B3AlN2As2 (Pm)

This crystal was built from Ga3AlN2As2 (Pm; itself made from GaN by substitution) by replacing Ga by B.

How was it computed?
VASP relaxed the cell in r2SCAN, with PBE PAW potentials (B, N, Al, As), a 520 eV cutoff, Gaussian smearing of 0.1 eV. That geometry also served for the hybrid HSE06 (VASP). A copy was also relaxed with PBEsol (VASP).

Computing times, on virtual CPUs of a shared Intel Xeon server
Method | k-points | One run
r2SCAN (VASP) | 5×9×5 | 2.4 min on 1 CPU
PBEsol (VASP) | 5×9×5 | 48 s on 1 CPU
LAK (VASP) | 5×9×5 | 2.2 min on 1 CPU
TASK (VASP) | 5×9×5 | 86 s on 1 CPU
HSE06 (VASP) | 6×10×6 | 7.9 min on 16 CPUs
One run is the wall time to compute the 8-atom cell from scratch, at fixed geometry with those k-points, plus any analysis of its bands, orbitals and charges, which differs between methods. HSE06 (VASP) takes its exact exchange from every second k-point along each axis.

A machine-learned potential finds that this structure, once disturbed, distorts and gains at least 108 meV per atom.

Where are the atoms?
data_B3AlN2As2
_symmetry_space_group_name_H-M 'Pm'
_symmetry_Int_Tables_number 6
_cell_length_a 5.167
_cell_length_b 3.136
_cell_length_c 5.428
_cell_angle_alpha 90
_cell_angle_beta 90.45
_cell_angle_gamma 90
loop_
_atom_site_label
_atom_site_fract_x
_atom_site_fract_y
_atom_site_fract_z
N1 0.362 0.5 0.8741
N2 0.3584 0 0.3042
Al1 0.4374 0 0.6715
B1 0.055 0.5 0.8463
B2 0.4586 0.5 0.1491
B3 0.0508 0 0.3223
As1 0.9067 0 0.6647
As2 0.8711 0.5 0.1679

Al has 3 N at 1.96 to 2.03 Å.

What does the calculation predict?
Method | Band gap (eV) | Formation energy (eV/atom) | Volume per atom (Å³) | Highest TO phonon at Γ (cm⁻¹)
r2SCAN | 0.10 | −0.309 | 10.99 | n/a
HSE06 | 0.65 | n/a | n/a | n/a
PBEsol | 0.00 | −0.277 | 10.93 | 907

The r2SCAN gap is so narrow that the bands may be crossed or inverted. BEEF-vdW in the program VASP has no result, as it relaxes the parent to another structure.

What is known of its stability?
At 0 K, PBEsol finds it unstable, with imaginary vibration at the zone centre (down to 281i cm⁻¹).